Relaxed structures: Li3TaSSe3

In Li3TaSSe3, every Ta atom was replaced by V or Sb. Each began in the structure of Li3TaSSe3, and the atoms and the lattice relaxed within its symmetry.

Li3TaSSe3 (R3m), relaxed in PBEsol (VASP):
{"group": "R3m", "cell": {"a": 8.594, "c": 10.952}, "sites": [["Li", "9b", 0.0058, 0.5029, 0.6679], ["S", "3a", 0, 0, 0.9633], ["Se", "9b", 0.0285, 0.5143, 0.9079], ["Ta", "3a", 0, 0, 0.1704]]}

Li3TaSSe3 (R3m), relaxed in LDA (GPAW):
{"group": "R3m", "cell": {"a": 8.367, "c": 10.825}, "sites": [["Li", "9b", 0.004, 0.502, 0.6688], ["S", "3a", 0, 0, 0.9619], ["Se", "9b", 0.0226, 0.5113, 0.9076], ["Ta", "3a", 0, 0, 0.1698]]}

Li3TaSSe3 (R3m), relaxed in r2SCAN0 (VASP):
{"group": "R3m", "cell": {"a": 8.654, "c": 11.11}, "sites": [["Li", "9b", 0.0036, 0.5018, 0.6681], ["S", "3a", 0, 0, 0.967], ["Se", "9b", 0.0326, 0.5163, 0.9065], ["Ta", "3a", 0, 0, 0.1699]]}

Li3VSSe3 (R3m), relaxed in r2SCAN (GPAW):
{"group": "R3m", "cell": {"a": 8.521, "c": 10.944}, "sites": [["Li", "9b", 0.0051, 0.5025, 0.6687], ["S", "3a", 0, 0, 0.9727], ["Se", "9b", 0.0412, 0.5206, 0.9043], ["V", "3a", 0, 0, 0.1693]]}

Li3VSSe3 (R3m), relaxed in MS-B86bl (VASP):
{"group": "R3m", "cell": {"a": 8.699, "c": 11.05}, "sites": [["Li", "9b", 0.0089, 0.5044, 0.6675], ["S", "3a", 0, 0, 0.9735], ["Se", "9b", 0.0466, 0.5233, 0.9051], ["V", "3a", 0, 0, 0.1695]]}

Li3VSSe3 (R3m), relaxed in HSE06 (VASP):
{"group": "R3m", "cell": {"a": 8.538, "c": 10.933}, "sites": [["Li", "9b", 0.0045, 0.5023, 0.6685], ["S", "3a", 0, 0, 0.9742], ["Se", "9b", 0.0438, 0.5219, 0.904], ["V", "3a", 0, 0, 0.1692]]}

Li3VSSe3 (R3m), relaxed in r2SCAN0 (VASP):
{"group": "R3m", "cell": {"a": 8.534, "c": 10.779}, "sites": [["Li", "9b", 0.0069, 0.5035, 0.6675], ["S", "3a", 0, 0, 0.9726], ["Se", "9b", 0.0446, 0.5223, 0.9052], ["V", "3a", 0, 0, 0.1701]]}

Li3SbSSe3 (R3m), relaxed in LDA (GPAW):
{"group": "R3m", "cell": {"a": 8.419, "c": 11.005}, "sites": [["Li", "9b", 0.0051, 0.5026, 0.6684], ["S", "3a", 0, 0, 0.9592], ["Sb", "3a", 0, 0, 0.1714], ["Se", "9b", 0.0134, 0.5067, 0.9084]]}

Li3SbSSe3 (R3m), relaxed in r2SCAN (GPAW):
{"group": "R3m", "cell": {"a": 8.769, "c": 11.271}, "sites": [["Li", "9b", 0.0073, 0.5036, 0.6674], ["S", "3a", 0, 0, 0.964], ["Sb", "3a", 0, 0, 0.172], ["Se", "9b", 0.0252, 0.5126, 0.9076]]}

Li3SbSSe3 (R3m), relaxed in HSE06 (VASP):
{"group": "R3m", "cell": {"a": 8.798, "c": 11.267}, "sites": [["Li", "9b", 0.0083, 0.5042, 0.6672], ["S", "3a", 0, 0, 0.9646], ["Sb", "3a", 0, 0, 0.1722], ["Se", "9b", 0.0273, 0.5136, 0.9076]]}

Li3SbSSe3 (R3m), relaxed in r2SCAN0 (VASP):
{"group": "R3m", "cell": {"a": 8.728, "c": 11.243}, "sites": [["Li", "9b", 0.0056, 0.5028, 0.6675], ["S", "3a", 0, 0, 0.9646], ["Sb", "3a", 0, 0, 0.1715], ["Se", "9b", 0.0263, 0.5132, 0.9074]]}
